Relaxed structures: MnFe2

Biaxial strain was applied to MnFe2 in the (001) plane. Positive strain is tensile. Indices refer to the conventional cell of the ordered crystal (Cmmm). On the cubic axes of the simpler crystal in which Mn and Fe aren't told apart, (001) is of the type {110}. The atoms and the rest of the lattice relaxed, so that the only stress is the imposed one.

MnFe2 (Cmmm), +0.5% biaxial strain in the (001) plane, spin-polarized, relaxed in PBE (VASP):
{"group": "Cmmm", "cell": {"a": 4.018, "b": 8.419, "c": 4.002}, "sites": [["Fe", "2a", 0, 0, 0], ["Fe", "2c", 0, 0.5, 0.5], ["Fe", "4j", 0, 0.1682, 0.5], ["Mn", "4i", 0, 0.3304, 0]]}

MnFe2 (Cmmm), +1% biaxial strain in the (001) plane, spin-polarized, relaxed in PBE (VASP):
{"group": "Cmmm", "cell": {"a": 4.038, "b": 8.461, "c": 3.988}, "sites": [["Fe", "2a", 0, 0, 0], ["Fe", "2c", 0, 0.5, 0.5], ["Fe", "4j", 0, 0.1683, 0.5], ["Mn", "4i", 0, 0.3303, 0]]}

MnFe2 (Cmmm), +1.5% biaxial strain in the (001) plane, spin-polarized, relaxed in PBE (VASP):
{"group": "Cmmm", "cell": {"a": 4.058, "b": 8.503, "c": 3.974}, "sites": [["Fe", "2a", 0, 0, 0], ["Fe", "2c", 0, 0.5, 0.5], ["Fe", "4j", 0, 0.1683, 0.5], ["Mn", "4i", 0, 0.3302, 0]]}

MnFe2 (Cmmm), +1.5% biaxial strain in the (001) plane, other dimensions held, spin-polarized, relaxed in PBE (VASP):
{"group": "Cmmm", "cell": {"a": 4.058, "b": 8.503, "c": 4.017}, "sites": [["Fe", "2a", 0, 0, 0], ["Fe", "2c", 0, 0.5, 0.5], ["Fe", "4j", 0, 0.1684, 0.5], ["Mn", "4i", 0, 0.33, 0]]}
